Relaxed structures: ScAgV2O7

One point defect at a time was put into ScAgV2O7: O vacancy (site 1 of 4); O vacancy (site 3 of 4); V vacancy. The perfect cell has 33 atoms. Its lattice was held, and the atoms relaxed.

ScAgV2O7 (C2), relaxed in PBEsol:
{"group": "C2", "cell": {"a": 7.265, "b": 8.485, "c": 4.967, "beta": 104.09}, "sites": [["Ag", "2a", 0, 0.0019, 0], ["O", "2b", 0, 0.1956, 0.5], ["O", "4c", 0.1224, 0.7877, 0.2879], ["O", "4c", 0.1604, 0.4422, 0.2525], ["O", "4c", 0.2258, 0.6356, 0.8076], ["Sc", "2a", 0, 0.6114, 0], ["V", "4c", 0.2078, 0.2673, 0.4118]]}

A neutral O vacancy (site 1 of 4) in ScAgV2O7 (C2), 33-atom cell, relaxed in PBEsol:
{"group": "C2", "cell": {"a": 13.661, "b": 8.485, "c": 7.739, "beta": 96.64}, "sites": [["Ag", "2a", 0, 0.9999, 0], ["Ag", "4c", 0.0727, 0.4478, 0.6313], ["O", "4c", 0.0263, 0.865, 0.7552], ["O", "4c", 0.0391, 0.5656, 0.1849], ["O", "4c", 0.0496, 0.2145, 0.1805], ["O", "4c", 0.1091, 0.7088, 0.4939], ["O", "4c", 0.119, 0.0581, 0.4883], ["O", "4c", 0.136, 0.3707, 0.9072], ["O", "4c", 0.1715, 0.8212, 0.1834], ["O", "4c", 0.1952, 0.3507, 0.4211], ["O", "4c", 0.199, 0.0656, 0.8484], ["O", "4c", 0.2201, 0.7231, 0.8596], ["Sc", "2a", 0, 0.3931, 0], ["Sc", "4c", 0.1665, 0.8841, 0.6728], ["V", "4c", 0.0721, 0.7406, 0.28], ["V", "4c", 0.0972, 0.2312, 0.3913], ["V", "4c", 0.2338, 0.2425, 0.9311]]}

A neutral O vacancy (site 3 of 4) in ScAgV2O7 (C2), 33-atom cell, spin-polarized, relaxed in PBEsol:
32
Lattice="6.1001 0 4.7626 4.7975 -4.2423 -4.8621 4.7975 4.2423 -4.8621" pbc="T T T"
V 7.442 2.233 -6.837
O 7.877 -1.697 -6.336
O 11.224 -0.468 -6.069
O 6.652 1.153 -5.781
Ag 8.636 0.032 -5.092
Sc 12.104 1.051 -4.978
Ag 15.62 0.019 -4.941
Sc 4.847 1.004 -4.737
O 10.189 1.288 -4.08
O 6.567 -3.189 -3.988
O 5.512 -0.637 -3.775
O 12.95 -0.393 -3.784
O 8.957 -1.912 -3.557
O 5.342 2.444 -3.401
V 13.08 -1.894 -3.053
V 5.791 -2.074 -2.943
O 11.491 -2.466 -2.556
V 9.572 1.41 -2.492
O 7.813 1.662 -2.45
O 4.207 -2.731 -2.447
V 9.863 -1.873 -2.109
V 6.254 2.279 -1.965
O 9.934 -0.137 -1.597
O 6.696 -1.79 -1.544
O 10.364 2.469 -1.431
O 2.97 -0.579 -1.154
O 9.173 -2.944 -0.948
O 5.518 1.125 -0.876
Sc 3.552 1.133 -0.21
Ag 7.007 -0.05 0.207
O 9.013 1.177 0.8
O 7.845 -1.742 1.359

A neutral O vacancy (site 3 of 4) in ScAgV2O7 (C2), 33-atom cell, spin-polarized, relaxed in r2SCAN:
32
Lattice="6.1536 0 4.7942 4.7892 -4.2773 -4.8298 4.7892 4.2773 -4.8298" pbc="T T T"
V 7.429 2.255 -6.789
O 7.786 -1.727 -6.273
O 11.303 -0.515 -6.012
O 6.646 1.165 -5.751
Ag 8.579 0.035 -4.977
Sc 12.154 1.025 -4.914
Sc 4.846 1.006 -4.689
O 10.252 1.252 -4.01
O 6.554 -3.191 -3.915
O 5.539 -0.621 -3.696
O 13.049 -0.411 -3.724
O 8.94 -1.914 -3.55
O 5.378 2.473 -3.367
V 13.104 -1.907 -2.974
V 5.799 -2.068 -2.879
O 11.496 -2.471 -2.594
O 4.215 -2.741 -2.398
V 9.629 1.424 -2.427
O 7.825 1.595 -2.409
V 9.864 -1.835 -2.101
V 6.295 2.277 -1.947
O 6.701 -1.808 -1.481
O 10.046 -0.122 -1.482
O 10.362 2.486 -1.335
O 2.931 -0.587 -1.133
O 9.204 -2.894 -0.893
O 5.497 1.142 -0.884
Sc 3.547 1.13 -0.197
Ag 10.848 -4.23 -0.029
Ag 7.057 -0.05 0.211
O 9.064 1.184 0.892
O 7.902 -1.778 1.415
